Relaxed structures: FePtPdNi

Biaxial strain was applied to FePtPdNi in the (001) plane. Positive strain is tensile. Indices refer to the conventional cell of the ordered crystal (Cmmm). The atoms and the rest of the lattice relaxed, so that the only stress is the imposed one.

FePtPdNi (Cmmm), -0.75% biaxial strain in the (001) plane, spin-polarized, relaxed in PBE (VASP):
{"group": "Cmmm", "cell": {"a": 7.443, "b": 10.738, "c": 2.718}, "sites": [["Fe", "4g", 0.2314, 0, 0], ["Ni", "4j", 0, 0.1193, 0.5], ["Pd", "4j", 0, 0.3794, 0.5], ["Pt", "4e", 0.25, 0.25, 0]]}

FePtPdNi (Cmmm), +0.75% biaxial strain in the (001) plane, spin-polarized, relaxed in PBE (VASP):
{"group": "Cmmm", "cell": {"a": 7.555, "b": 10.9, "c": 2.684}, "sites": [["Fe", "4g", 0.2319, 0, 0], ["Ni", "4j", 0, 0.1193, 0.5], ["Pd", "4j", 0, 0.3797, 0.5], ["Pt", "4e", 0.25, 0.25, 0]]}

FePtPdNi (Cmmm), +1.5% biaxial strain in the (001) plane, spin-polarized, relaxed in PBE (VASP):
{"group": "Cmmm", "cell": {"a": 7.612, "b": 10.981, "c": 2.67}, "sites": [["Fe", "4g", 0.232, 0, 0], ["Ni", "4j", 0, 0.1192, 0.5], ["Pd", "4j", 0, 0.3798, 0.5], ["Pt", "4e", 0.25, 0.25, 0]]}

FePtPdNi (Cmmm), +1.5% biaxial strain in the (001) plane, other dimensions held, spin-polarized, relaxed in PBE (VASP):
{"group": "Cmmm", "cell": {"a": 7.612, "b": 10.981, "c": 2.7}, "sites": [["Fe", "4g", 0.2319, 0, 0], ["Ni", "4j", 0, 0.1193, 0.5], ["Pd", "4j", 0, 0.3796, 0.5], ["Pt", "4e", 0.25, 0.25, 0]]}
